Relaxed structures: ScIn2Al3N6

One point defect at a time was put into ScIn2Al3N6: Al-on-In antisite (site 1 of 2); Al-on-In antisite (site 2 of 2). The perfect cell has 36 atoms. Its lattice was held, and the atoms relaxed.

A neutral Al-on-In antisite (site 1 of 2) in ScIn2Al3N6 (Cm), 36-atom cell, relaxed in r2SCAN (VASP):
36
Lattice="1.9338 0 -7.5089 -6.1221 -4.9378 -0.0677 -6.1221 4.9378 -0.0677" pbc="T T T"
N -7.7 0.016 -6.986
N -1.589 -1.646 -6.899
N -1.578 1.63 -6.919
N -4.145 3.292 -6.527
N -4.136 -3.286 -6.331
N -4.136 -0.006 -6.331
Al -9.366 -0.002 -6.019
Al -3.244 1.648 -5.951
Al -3.23 -1.646 -5.915
Sc -6.051 3.292 -5.55
Sc -6.067 -3.289 -5.513
Sc -6.067 -0.003 -5.513
N -6.055 1.652 -4.274
N -6.043 -1.646 -4.246
N 0.067 -0.006 -4.206
N -9.195 -0.011 -4.119
N -3.073 1.657 -4.052
N -3.035 -1.646 -4.049
In -8.038 -1.646 -3.433
In -8.042 1.65 -3.393
In -1.92 -0.004 -3.325
Al -10.784 -0.018 -3.056
Al -4.609 -1.646 -3.009
Al -4.662 1.664 -2.988
N -4.595 -3.291 -1.944
N -4.595 -0.001 -1.944
N -4.819 3.292 -1.863
N -7.837 -1.646 -1.313
N -7.683 1.803 -1.263
N -1.56 -0.157 -1.196
In -6.536 -3.314 -0.909
In -6.536 0.022 -0.909
Al -6.548 3.292 -0.886
Al -9.581 -1.646 -0.506
Al -9.465 1.673 -0.511
Al -3.342 -0.027 -0.443

A neutral Al-on-In antisite (site 1 of 2) in ScIn2Al3N6 (Cm), 36-atom cell, relaxed in PBEsol (VASP):
36
Lattice="1.9265 0 -7.5029 -6.1064 -4.9369 -0.0695 -6.1064 4.9369 -0.0695" pbc="T T T"
N -7.675 0.015 -6.977
N -1.577 -1.646 -6.888
N -1.568 1.63 -6.908
N -4.144 3.291 -6.52
N -4.138 -3.286 -6.325
N -4.138 -0.006 -6.325
Al -9.348 -0.003 -6.014
Al -3.227 -1.646 -5.91
Al -3.241 1.648 -5.944
Sc -6.057 -3.289 -5.512
Sc -6.057 -0.003 -5.512
Sc -6.04 3.291 -5.549
N -6.026 -1.646 -4.261
N -6.036 1.653 -4.288
N 0.071 -0.007 -4.218
N -9.165 -0.009 -4.114
N -3.022 -1.646 -4.042
N -3.058 1.655 -4.044
In -8.011 -1.646 -3.435
In -8.013 1.649 -3.398
In -1.906 -0.004 -3.329
Al -10.758 -0.018 -3.053
Al -4.602 -1.646 -3.003
Al -4.652 1.663 -2.984
N -4.592 -3.291 -1.939
N -4.592 -0.001 -1.939
N -4.808 3.291 -1.862
N -7.812 -1.646 -1.32
N -7.663 1.799 -1.275
N -1.557 -0.153 -1.205
In -6.525 -3.313 -0.907
In -6.525 0.022 -0.907
Al -6.533 3.291 -0.891
Al -9.557 -1.646 -0.505
Al -9.443 1.67 -0.511
Al -3.336 -0.025 -0.441

A neutral Al-on-In antisite (site 2 of 2) in ScIn2Al3N6 (Cm), 36-atom cell, relaxed in r2SCAN (VASP):
36
Lattice="1.9338 0 -7.5089 -6.1221 -4.9378 -0.0677 -6.1221 4.9378 -0.0677" pbc="T T T"
N -7.698 0.008 -6.987
N -1.576 -1.654 -6.92
N -1.608 1.646 -6.916
N -4.132 -3.292 -6.324
N -4.154 -0.005 -6.31
N -4.154 3.297 -6.31
Al -9.337 0.026 -5.963
Al -3.215 -1.671 -5.895
Al -3.24 1.646 -5.92
Sc -6.067 -3.292 -5.525
Sc -6.106 0.013 -5.466
Sc -6.106 3.279 -5.466
N -6.023 -1.658 -4.255
N 0.1 0.012 -4.187
N -9.041 0.149 -4.074
N -6.236 1.646 -4.15
N -2.919 -1.795 -4.006
N -3.07 1.646 -4.047
In -8.045 -1.626 -3.42
In -1.923 -0.02 -3.352
Al -8.042 1.646 -3.437
Al -10.699 0.034 -3.084
Al -4.577 -1.68 -3.016
Al -4.675 1.646 -3.009
N -4.619 -0.014 -1.963
N -4.619 3.305 -1.963
N -4.632 -3.292 -1.945
N -7.841 1.646 -1.538
N -7.805 -1.65 -1.311
N -1.682 0.004 -1.243
In -6.53 -3.292 -0.906
In -6.56 0.02 -0.927
In -6.56 3.272 -0.927
Al -9.491 1.646 -0.559
Al -9.517 -1.645 -0.517
Al -3.395 -0.001 -0.45

A neutral Al-on-In antisite (site 2 of 2) in ScIn2Al3N6 (Cm), 36-atom cell, relaxed in PBEsol (VASP):
36
Lattice="1.9265 0 -7.5029 -6.1064 -4.9369 -0.0695 -6.1064 4.9369 -0.0695" pbc="T T T"
N -7.672 0.007 -6.977
N -1.566 -1.653 -6.907
N -1.596 1.646 -6.905
N -4.134 -3.291 -6.319
N -4.155 -0.004 -6.305
N -4.155 3.296 -6.305
Al -9.32 0.023 -5.96
Al -3.214 -1.669 -5.89
Al -3.236 1.646 -5.916
Sc -6.057 -3.291 -5.524
Sc -6.094 0.014 -5.467
Sc -6.094 3.277 -5.467
N -6.006 -1.656 -4.269
N 0.1 0.011 -4.2
N -6.215 1.646 -4.165
N -9.017 0.146 -4.072
N -2.91 -1.792 -4.002
N -3.055 1.646 -4.04
In -8.017 -1.625 -3.426
In -1.911 -0.021 -3.356
Al -8.017 1.646 -3.437
Al -10.676 0.031 -3.083
Al -4.57 -1.677 -3.013
Al -4.667 1.646 -3.006
N -4.615 -0.013 -1.959
N -4.615 3.304 -1.959
N -4.624 -3.291 -1.942
N -7.814 1.646 -1.536
N -7.78 -1.649 -1.321
N -1.674 0.003 -1.252
In -6.517 -3.291 -0.906
In -6.546 0.02 -0.925
In -6.546 3.271 -0.925
Al -9.467 1.646 -0.553
Al -9.494 -1.645 -0.516
Al -3.388 -0.001 -0.446
